Relaxed structures: WMoO6

In WMoO6, one W atom in 4 was replaced by V, Nb or Ta. All runs used one cell of 32 atoms, in which the atoms and the lattice relaxed.

Ta substituting for W in WMoO6 (P4mm), 1 in 4, relaxed in PBEsol (Quantum ESPRESSO):
{"group": "I4mm", "cell": {"a": 10.649, "c": 7.933}, "sites": [["Mo", "8c", 0.2497, 0.2497, 0.7875], ["O", "2a", 0, 0, 0.4841], ["O", "2a", 0, 0, 0.9951], ["O", "4b", 0, 0.5, 0.4955], ["O", "8c", 0.126, 0.126, 0.2455], ["O", "8c", 0.1289, 0.1289, 0.751], ["O", "8c", 0.2483, 0.2483, 0.5038], ["O", "16e", 0.1242, 0.3743, 0.2513], ["Ta", "2a", 0, 0, 0.714], ["W", "2a", 0, 0, 0.2189], ["W", "4b", 0, 0.5, 0.2178]]}
